Computed properties of In3Al3B2N8 (P3m1)

In3Al3B2N8 was built from In3Ga3B2N8 (P3m1; itself made from InN by substitution) by replacing Ga by Al.

Method
PBE: plane-wave DFT (VASP), gave the structure
MACE-MPA-0: machine-learned potential, relaxed for itself

Computing times, on virtual CPUs of a shared server
Method | k-points | One run
PBE (VASP) | 9×9×1 | 3.6 min on 1 CPU
MACE-MPA-0 | n/a | under 1 s on 1 CPU
One run is the wall time to compute the 16-atom cell from scratch, at fixed geometry with those k-points, plus any analysis of its bands, orbitals and charges, which differs between methods.

A machine-learned potential finds that this structure, once disturbed, distorts and gains at least 216 meV per atom.

Properties
Band gap (eV): PBE gives 0.03
Formation energy (eV/atom): PBE gives −0.340, MACE-MPA-0 gives −0.396
Volume per atom (Å³): PBE gives 11.42, MACE-MPA-0 gives 11.34

The PBE gap is so narrow that the bands may be crossed or inverted. The hybrid HSE06@PBE in the program GPAW has no result, as it needs a gap in the underlying bands, and they have none.

Stability
At 0 K, MACE-MPA-0 finds it unstable, with imaginary vibration at the zone centre (down to 172i cm⁻¹).

Structure
data_In3Al3B2N8
_symmetry_space_group_name_H-M 'P3m1'
_symmetry_Int_Tables_number 156
_cell_length_a 3.168
_cell_length_b 3.168
_cell_length_c 21.011
_cell_angle_alpha 90
_cell_angle_beta 90
_cell_angle_gamma 120
loop_
_atom_site_label
_atom_site_fract_x
_atom_site_fract_y
_atom_site_fract_z
B1 0.3333 0.6667 0.1229
B2 0.3333 0.6667 0.8779
N1 0.3333 0.6667 0.1932
N2 0 0 0.098
N3 0.3333 0.6667 0.4608
N4 0 0 0.343
N5 0.3333 0.6667 0.731
N6 0 0 0.612
N7 0.3333 0.6667 0.9481
N8 0 0 0.8519
Al1 0.3333 0.6667 0.3729
Al2 0.3333 0.6667 0.642
Al3 0 0 0.7622
In1 0 0 0.9949
In2 0 0 0.2401
In3 0 0 0.509